Relaxed structures: InSi19C20

A second In atom was put on Si sites at different distances from the first, in In-doped SiC. All runs used one cell of 40 atoms, in which the atoms and the lattice relaxed.

InSi19C20 (R3m), spin-polarized, relaxed in PBE:
{"group": "R3m", "cell": {"a": 6.23, "c": 38.408}, "sites": [["C", "3a", 0, 0, 0.1307], ["C", "3a", 0, 0, 0.401], ["C", "3a", 0, 0, 0.6068], ["C", "3a", 0, 0, 0.8666], ["C", "3a", 0, 0, 0.9999], ["C", "9b", 0.0008, 0.5004, 0.3998], ["C", "9b", 0.0044, 0.5022, 0.001], ["C", "9b", 0.0339, 0.517, 0.8637], ["C", "9b", 0.1672, 0.3344, 0.9335], ["C", "9b", 0.1673, 0.3346, 0.4664], ["In", "3a", 0, 0, 0.5515], ["Si", "3a", 0, 0, 0.082], ["Si", "3a", 0, 0, 0.3514], ["Si", "3a", 0, 0, 0.8166], ["Si", "3a", 0, 0, 0.9499], ["Si", "9b", 0.0004, 0.5002, 0.3501], ["Si", "9b", 0.0024, 0.5012, 0.9516], ["Si", "9b", 0.0049, 0.5025, 0.8152], ["Si", "9b", 0.1672, 0.3343, 0.4166], ["Si", "9b", 0.1672, 0.3345, 0.8833]]}

InSi9C10 (Pm), close pair, relaxed in PBE:
{"group": "Pm", "cell": {"a": 5.446, "b": 3.119, "c": 13.099, "beta": 97.88}, "sites": [["C", "1a", 0.1029, 0, 0.4082], ["C", "1a", 0.3911, 0, 0.1783], ["C", "1a", 0.5995, 0, 0.7981], ["C", "1a", 0.8733, 0, 0.6096], ["C", "1a", 0.9935, 0, 0.9969], ["C", "1b", 0.1024, 0.5, 0.8019], ["C", "1b", 0.3668, 0.5, 0.6018], ["C", "1b", 0.5012, 0.5, 0.9936], ["C", "1b", 0.6763, 0.5, 0.419], ["C", "1b", 0.8967, 0.5, 0.1991], ["In", "1a", 0.446, 0, 0.3436], ["Si", "1a", 0.0441, 0, 0.1448], ["Si", "1a", 0.1805, 0, 0.5539], ["Si", "1a", 0.6478, 0, 0.9452], ["Si", "1a", 0.9199, 0, 0.7546], ["Si", "1b", 0.15, 0.5, 0.9494], ["Si", "1b", 0.4162, 0.5, 0.7505], ["Si", "1b", 0.5477, 0.5, 0.14], ["Si", "1b", 0.6929, 0.5, 0.5608], ["Si", "1b", 0.9513, 0.5, 0.3506]]}
